MgV2B6 (P6/mmm)

MgV2B6 was modelled from MgNb2B6 (P6/mmm) by replacing Nb by V.

The geometry is from r2SCAN (VASP, 520 eV cutoff) under symmetry constraints. Single-point runs followed with RPA@r2SCAN (VASP). Values from the machine-learned potential PET-MAD-S 1.6 follow a separate relaxation.

Computing times, on virtual CPUs of a shared Intel Xeon server
Method | k-points | One run
r2SCAN (VASP) | 7×7×9 | not given
r2SCAN (GPAW) | 7×7×9 | 4.5 min on 2 CPUs
HLE17 (VASP) | 7×7×9 | not given
TPSS (VASP) | 7×7×9 | not given
HSE06 (VASP) | 8×8×10 | not given
HSE03 (VASP) | 8×8×10 | not given
RPA@r2SCAN (VASP) | n/a | not given
PET-MAD-S 1.6 | n/a | under 1 s on 1 CPU
PBEsol+DMFT (w2dynamics) | 18×12×12 | not given
One run is the wall time to compute the 9-atom cell from scratch, at fixed geometry with those k-points, plus any analysis of its bands, orbitals and charges, which differs between methods. HSE06 (VASP) takes its exact exchange from every second k-point along each axis. HSE03 (VASP) takes its exact exchange from every second k-point along each axis. The RPA's time for a cell covers about twenty starts of its program, on the primitive cell and several k-meshes, which count as one run. DMFT's k-points and times are for primitive cells, which can have fewer atoms, and one run covers its bands and all the iterations of its loop.

The RPA's numerical error is about 5 meV per atom in a crystal with a clear gap and 15 in one without, or at times three times that, so it doesn't resolve smaller differences. The density of states is a broadened average over interpolated bands, and can be 20% or more from the value at the Fermi level itself.

The crystal is hexagonal (P6/mmm). Its primitive cell in POSCAR format:
MgV2B6
1.0
5.1926 0 0
-2.5963 4.4969 0
0 0 3.148
B Mg V
6 1 2
Direct
0.3358 0 0.5
0.6642 0 0.5
0.3358 0.3358 0.5
0.6642 0.6642 0.5
0 0.3358 0.5
0 0.6642 0.5
0 0 0
0.3333 0.6667 0
0.6667 0.3333 0

Method | Formation energy (eV/atom) | Volume per atom (Å³) | Bulk modulus (GPa) | Density of states at E_F (states/eV per atom)
r2SCAN | −0.559 | 8.17 | n/a | 0.24
RPA@r2SCAN | −0.520 | n/a | n/a | n/a
PET-MAD-S 1.6 | −0.576 | 8.17 | 179 | n/a

It has no band gap in r2SCAN, and the states at the Fermi level are mainly V d. It has none in HSE06 or HSE03 either. Dynamical mean-field theory (PBEsol+DMFT in w2dynamics; U = 4.9 eV and J = 0.64 eV on V d) describes the paramagnet at 600 K. Such results depend on U and J. The paramagnet is a Fermi liquid. It has a mass enhancement of 1.2 and no large unscreened d moment.

At 0 K, PET-MAD-S 1.6 finds no imaginary vibration in a supercell of 72 atoms.